Relaxed structures: ZrTi2N3

In ZrTi2N3, one Zr atom in 4 was replaced by Sn, Hf or Ta. All runs used one cell of 24 atoms, in which the atoms and the lattice relaxed.

Sn substituting for Zr in ZrTi2N3 (P-3m1), 1 in 4, relaxed in PBE (VASP):
{"group": "P-3m1", "cell": {"a": 6.211, "c": 7.61}, "sites": [["N", "1b", 0, 0, 0.5], ["N", "2d", "1/3", "2/3", 0.1813], ["N", "3f", 0, 0.5, 0.5], ["N", "6i", 0.1654, 0.3309, 0.8177], ["Sn", "1a", 0, 0, 0], ["Ti", "2d", "1/3", "2/3", 0.6466], ["Ti", "6i", 0.1705, 0.341, 0.3442], ["Zr", "3e", 0, 0.5, 0]]}

Hf substituting for Zr in ZrTi2N3 (P-3m1), 1 in 4, relaxed in PBE (VASP):
{"group": "P-3m1", "cell": {"a": 6.192, "c": 7.535}, "sites": [["Hf", "1a", 0, 0, 0], ["N", "1b", 0, 0, 0.5], ["N", "2d", "1/3", "2/3", 0.1827], ["N", "3f", 0, 0.5, 0.5], ["N", "6i", 0.1645, 0.329, 0.82], ["Ti", "2d", "1/3", "2/3", 0.6586], ["Ti", "6i", 0.1671, 0.3342, 0.3419], ["Zr", "3e", 0, 0.5, 0]]}

Ta substituting for Zr in ZrTi2N3 (P-3m1), 1 in 4, relaxed in PBE (VASP):
{"group": "P-3m1", "cell": {"a": 6.163, "c": 7.544}, "sites": [["N", "1b", 0, 0, 0.5], ["N", "2d", "1/3", "2/3", 0.1828], ["N", "3f", 0, 0.5, 0.5], ["N", "6i", 0.1636, 0.3271, 0.8205], ["Ta", "1a", 0, 0, 0], ["Ti", "2d", "1/3", "2/3", 0.6581], ["Ti", "6i", 0.1657, 0.3313, 0.3402], ["Zr", "3e", 0, 0.5, 0]]}
